Relaxed structures: Zr5S2

One point defect at a time was put into Zr5S2: Zr-on-S antisite; Zr vacancy (3-fold site); H interstitial. The perfect cell has 28 atoms. Its lattice was held, and the atoms relaxed.

Zr5S2 (P-1), relaxed in r2SCAN:
{"group": "P-1", "cell": {"a": 6.184, "b": 6.441, "c": 7.618, "alpha": 96.91, "beta": 113.95, "gamma": 90.0}, "sites": [["S", "2i", 0.1011, 0.4116, 0.7896], ["S", "2i", 0.3116, 0.0884, 0.2103], ["Zr", "2i", 0.0897, 0.75, 0], ["Zr", "2i", 0.0992, 0.2812, 0.4314], ["Zr", "2i", 0.319, 0.0705, 0.809], ["Zr", "2i", 0.3321, 0.7813, 0.4313], ["Zr", "2i", 0.4899, 0.5704, 0.8089]]}

Zr5S2 (P-1), relaxed in PBEsol:
{"group": "P-1", "cell": {"a": 6.046, "b": 6.428, "c": 7.515, "alpha": 97.17, "beta": 113.72, "gamma": 90.0}, "sites": [["S", "2i", 0.1002, 0.9144, 0.7886], ["S", "2i", 0.3116, 0.5857, 0.2112], ["Zr", "2i", 0.0869, 0.25, 0.0001], ["Zr", "2i", 0.1046, 0.7874, 0.4339], ["Zr", "2i", 0.3156, 0.5727, 0.8117], ["Zr", "2i", 0.3294, 0.2873, 0.434], ["Zr", "2i", 0.496, 0.0724, 0.8116]]}

A neutral Zr-on-S antisite in Zr5S2 (P-1), 28-atom cell, relaxed in r2SCAN:
28
Lattice="-6.9626 3.0922 -0.0131 0.8597 6.1845 -6.3836 0.8597 -6.1845 -6.3836" pbc="T T T"
Zr -1.505 0.678 -11.432
Zr 1.441 0.459 -11.314
S -0.21 -1.235 -10.118
Zr -4.252 0.687 -9.975
Zr -4.095 4.196 -9.21
Zr -0.179 2.538 -9.105
Zr -1.953 -0.731 -8.143
Zr -1.788 5.493 -8.122
Zr 1.014 -0.55 -7.912
Zr -2.887 2.264 -7.567
S -0.569 -4.841 -7.003
S -0.493 1.274 -6.876
Zr -4.752 5.611 -6.902
Zr -4.723 -0.504 -6.808
Zr -0.53 -2.555 -5.969
Zr -0.519 3.602 -5.855
S -4.684 7.923 -5.887
S -4.711 1.838 -5.76
Zr -3.217 -2.429 -4.943
Zr -2.347 0.711 -4.902
Zr -6.319 3.649 -4.74
Zr -3.351 3.827 -4.559
S -0.935 -1.299 -3.756
Zr -5.28 0.645 -3.616
Zr -0.919 2.61 -2.756
S -5.159 4.462 -2.634
Zr -6.715 2.588 -1.584
Zr -3.768 2.378 -1.474

A neutral Zr-on-S antisite in Zr5S2 (P-1), 28-atom cell, relaxed in PBEsol:
28
Lattice="-6.8801 3.0229 0.0082 0.869 6.0458 -6.3692 0.869 -6.0458 -6.3692" pbc="T T T"
Zr -1.461 0.642 -11.46
Zr 1.464 0.47 -11.283
S -0.182 -1.181 -10.081
Zr -4.161 0.7 -9.946
Zr -0.186 2.449 -9.087
Zr -4.006 4.069 -9.145
Zr -1.899 -0.691 -8.135
Zr -1.752 5.383 -8.149
Zr 1.033 -0.555 -7.879
Zr -2.823 2.238 -7.486
S -0.55 -4.736 -6.981
Zr -4.711 5.457 -6.863
Zr -4.646 -0.509 -6.787
S -0.457 1.252 -6.846
Zr -0.487 -2.472 -5.952
S -4.615 7.756 -5.878
Zr -0.475 3.555 -5.82
S -4.626 1.79 -5.721
Zr -3.154 -2.379 -4.91
Zr -2.309 0.687 -4.892
Zr -6.222 3.558 -4.703
Zr -3.284 3.723 -4.49
S -0.93 -1.275 -3.741
Zr -5.236 0.611 -3.604
Zr -0.869 2.548 -2.735
S -5.081 4.363 -2.616
Zr -6.648 2.536 -1.577
Zr -3.716 2.33 -1.453

A neutral Zr vacancy (3-fold site) in Zr5S2 (P-1), 28-atom cell, relaxed in r2SCAN:
27
Lattice="-6.9626 3.0922 -0.0131 0.8597 6.1845 -6.3836 0.8597 -6.1845 -6.3836" pbc="T T T"
Zr -1.431 0.713 -11.396
Zr -5.236 3.702 -11.167
S -0.03 -1.246 -10.21
Zr -4.337 0.507 -10.056
Zr -0.062 2.561 -9.103
S -4.305 4.386 -8.926
Zr -1.91 -0.667 -8.309
Zr -1.899 5.478 -8.229
Zr 1.045 -0.571 -7.973
Zr -2.955 2.369 -7.736
S -0.596 1.236 -6.956
S -0.481 -4.924 -6.924
Zr -4.763 -0.516 -6.896
Zr -4.722 5.668 -6.797
Zr -0.584 3.611 -5.994
Zr -0.608 -2.563 -5.923
S -4.766 1.814 -5.817
S -4.618 8.013 -5.816
Zr -2.401 0.654 -5.007
Zr 0.607 0.574 -4.794
Zr -3.344 3.807 -4.601
S -0.951 -1.292 -3.749
Zr -5.155 0.564 -3.611
Zr -0.998 2.569 -2.757
S -5.115 4.341 -2.647
Zr -6.725 2.517 -1.601
Zr -3.738 2.381 -1.371

A neutral Zr vacancy (3-fold site) in Zr5S2 (P-1), 28-atom cell, relaxed in PBEsol:
27
Lattice="-6.8801 3.0229 0.0082 0.869 6.0458 -6.3692 0.869 -6.0458 -6.3692" pbc="T T T"
S -3.632 1.787 -12.152
Zr -1.373 0.681 -11.351
Zr -5.123 3.595 -11.117
S 0.003 -1.233 -10.167
Zr -4.298 0.507 -10.041
Zr -0.006 2.477 -9.076
S -4.235 4.311 -8.9
Zr -1.881 -0.637 -8.318
Zr -1.865 5.403 -8.237
Zr 1.049 -0.539 -7.966
Zr -2.892 2.335 -7.711
S -0.458 -4.821 -6.873
Zr -4.707 -0.529 -6.888
S -0.591 1.207 -6.933
Zr -4.649 5.513 -6.757
Zr -0.569 3.553 -5.973
Zr -0.508 -2.472 -5.879
S -4.69 1.782 -5.813
Zr -2.39 0.577 -5.067
Zr 0.599 0.552 -4.786
Zr -3.28 3.683 -4.538
S -0.944 -1.254 -3.711
Zr -5.089 0.602 -3.591
Zr -0.978 2.471 -2.734
S -5.04 4.23 -2.642
Zr -6.633 2.464 -1.558
Zr -3.663 2.372 -1.281

A neutral H interstitial in Zr5S2 (P-1), 28-atom cell, relaxed in r2SCAN:
29
Lattice="-6.9626 3.0922 -0.0131 0.8597 6.1845 -6.3836 0.8597 -6.1845 -6.3836" pbc="T T T"
Zr -1.457 0.708 -11.383
Zr -5.442 3.639 -11.187
S -0.089 -1.283 -10.142
Zr -4.267 0.524 -10.034
Zr -0.095 2.547 -9.129
S -4.277 4.362 -9.023
Zr -1.9 -0.741 -8.178
Zr -1.895 5.446 -8.182
Zr -5.881 2.529 -7.992
Zr -2.906 2.371 -7.796
S -0.515 -4.91 -6.951
S -0.52 1.266 -6.95
Zr -4.731 -0.53 -6.858
Zr -4.705 5.641 -6.843
H -2.776 -0.942 -6.179
Zr -0.494 -2.583 -5.916
Zr -0.519 3.611 -5.932
S -4.702 1.81 -5.827
S -4.701 7.989 -5.831
Zr -2.327 0.739 -4.989
Zr -6.31 3.641 -4.797
Zr -3.323 -2.378 -4.602
Zr -3.327 3.816 -4.598
S -0.948 -1.287 -3.752
Zr -5.144 0.52 -3.648
Zr -0.945 2.56 -2.743
S -5.135 4.358 -2.64
Zr -6.738 2.528 -1.607
Zr -3.761 2.338 -1.422

A neutral H interstitial in Zr5S2 (P-1), 28-atom cell, relaxed in PBEsol:
29
Lattice="-6.8801 3.0229 0.0082 0.869 6.0458 -6.3692 0.869 -6.0458 -6.3692" pbc="T T T"
Zr -1.424 0.677 -11.395
Zr -5.353 3.552 -11.143
S -0.066 -1.242 -10.101
Zr -4.203 0.548 -10.007
Zr -0.055 2.467 -9.09
S -4.196 4.263 -8.999
Zr -1.861 -0.686 -8.205
Zr -1.865 5.351 -8.179
Zr -5.783 2.487 -7.949
Zr -2.833 2.343 -7.715
S -0.508 -4.79 -6.916
S -0.496 1.235 -6.912
Zr -4.658 -0.541 -6.831
Zr -4.649 5.497 -6.824
H -2.661 -1.073 -6.194
Zr -0.479 -2.482 -5.889
Zr -0.478 3.557 -5.898
S -4.614 1.774 -5.808
S -4.624 7.824 -5.817
Zr -2.287 0.68 -5.01
Zr -6.213 3.543 -4.763
Zr -3.267 -2.349 -4.518
Zr -3.261 3.711 -4.544
S -0.936 -1.248 -3.718
Zr -5.086 0.538 -3.637
Zr -0.915 2.483 -2.72
S -5.057 4.268 -2.631
Zr -6.663 2.501 -1.579
Zr -3.712 2.32 -1.375
